Relaxed structures: WB

Biaxial strain was applied to WB in the (110) plane. Positive strain is tensile. The atoms and the rest of the lattice relaxed, so that the only stress is the imposed one.

WB (I41/amd), -0.5% biaxial strain in the (110) plane, relaxed in r2SCAN (VASP):
{"group": "Fddd", "origin": 2, "cell": {"a": 4.408, "b": 4.443, "c": 16.821}, "sites": [["B", "16g", 0.125, 0.125, 0.4688], ["W", "16g", 0.125, 0.125, 0.322]]}

WB (I41/amd), -0.5% biaxial strain in the (110) plane, relaxed in PBEsol (VASP):
{"group": "Fddd", "origin": 2, "cell": {"a": 4.394, "b": 4.429, "c": 16.785}, "sites": [["B", "16g", 0.125, 0.125, 0.4687], ["W", "16g", 0.125, 0.125, 0.322]]}

WB (I41/amd), +0.5% biaxial strain in the (110) plane, relaxed in r2SCAN (VASP):
{"group": "Fddd", "origin": 2, "cell": {"a": 4.417, "b": 4.452, "c": 16.99}, "sites": [["B", "16g", 0.125, 0.125, 0.281], ["W", "16g", 0.125, 0.125, 0.4281]]}

WB (I41/amd), +0.5% biaxial strain in the (110) plane, relaxed in PBEsol (VASP):
{"group": "Fddd", "origin": 2, "cell": {"a": 4.403, "b": 4.438, "c": 16.953}, "sites": [["B", "16g", 0.125, 0.125, 0.2812], ["W", "16g", 0.125, 0.125, 0.4281]]}

WB (I41/amd), +1% biaxial strain in the (110) plane, relaxed in r2SCAN (VASP):
{"group": "Fddd", "origin": 2, "cell": {"a": 4.405, "b": 4.474, "c": 17.074}, "sites": [["B", "16g", 0.125, 0.125, 0.2809], ["W", "16g", 0.125, 0.125, 0.4282]]}

WB (I41/amd), +1% biaxial strain in the (110) plane, relaxed in PBEsol (VASP):
{"group": "Fddd", "origin": 2, "cell": {"a": 4.391, "b": 4.46, "c": 17.038}, "sites": [["B", "16g", 0.125, 0.125, 0.4689], ["W", "16g", 0.125, 0.125, 0.3218]]}

WB (I41/amd), +1% biaxial strain in the (110) plane, other dimensions held, relaxed in r2SCAN (VASP):
{"group": "Fddd", "origin": 2, "cell": {"a": 4.43, "b": 4.474, "c": 17.074}, "sites": [["B", "16g", 0.125, 0.125, 0.281], ["W", "16g", 0.125, 0.125, 0.4282]]}

WB (I41/amd), +1% biaxial strain in the (110) plane, other dimensions held, relaxed in PBEsol (VASP):
{"group": "Fddd", "origin": 2, "cell": {"a": 4.416, "b": 4.46, "c": 17.038}, "sites": [["B", "16g", 0.125, 0.125, 0.2811], ["W", "16g", 0.125, 0.125, 0.4282]]}
